Computed properties of BaSrCa2Zn4Sn4 (C2/m)

BaSrCa2Zn4Sn4 was derived from BaCaZn2Sn2 (P-3m1) by replacing 50% of the Ba by Sr in an ordered pattern.

We optimised the atoms and lattice with plane-wave PBEsol in VASP, keeping the symmetry. For comparison we relaxed it with the machine-learned potential PET-OMat-S, r2SCAN (VASP) and vdW-DF3-opt1 (Quantum ESPRESSO).

Computing times, on virtual CPUs of a shared Intel Xeon server
Method | k-points | One run
PBEsol (VASP) | 6×6×6 | not given
vdW-DF3-opt1 (Quantum ESPRESSO) | 6×6×6 | 10 min on 16 CPUs
r2SCAN (VASP) | 6×6×6 | not given
PET-OMat-S | n/a | under 1 s on 1 CPU
One run is the wall time to compute the 12-atom cell from scratch, at fixed geometry with those k-points, plus any analysis of its bands, orbitals and charges, which differs between methods.

vdW-DF3-opt1 is a nonlocal van der Waals functional of the third generation, whose exchange and kernel were fitted together to molecular dimers. The density of states is a broadened average over interpolated bands, and can be 20% or more from the value at the Fermi level itself.

Formation energy (eV/atom): PBEsol gives −0.537, PET-OMat-S gives −0.508, r2SCAN gives −0.596, vdW-DF3-opt1 gives −0.583
Volume per atom (Å³): PBEsol gives 25.76, PET-OMat-S gives 27.53, r2SCAN gives 27.35, vdW-DF3-opt1 gives 25.80
Bulk modulus (GPa): PET-OMat-S gives 37
Density of states within 0.4 eV of E_F (states/eV per atom): PBEsol gives 0.27, r2SCAN gives 0.22, vdW-DF3-opt1 gives 0.26

It has no band gap in PBEsol.

At 0 K, PET-OMat-S finds no imaginary vibration in a supercell of 48 atoms. Its PBEsol energy of mixing from BaCaZn2Sn2 and SrCaZn2Sn2 in the P-3m1 structure is +3 meV/atom.

The crystal is monoclinic (C2/m). Its primitive cell in POSCAR format:
BaSrCa2Zn4Sn4
1.0
-4.6471 0 0
0 8.0008 -0.0132
-2.3235 -3.9863 -8.3065
Ca Zn Sn Sr Ba
2 4 4 1 1
Direct
0.2504 0.7544 0.4992
0.7496 0.2456 0.5008
0.1488 0.1836 0.7023
0.6584 0.6737 0.6832
0.8512 0.8164 0.2977
0.3416 0.3263 0.3168
0.3663 0.971 0.2674
0.8636 0.467 0.2728
0.6337 0.029 0.7326
0.1364 0.533 0.7272
0 0 0
0.5 0.5 0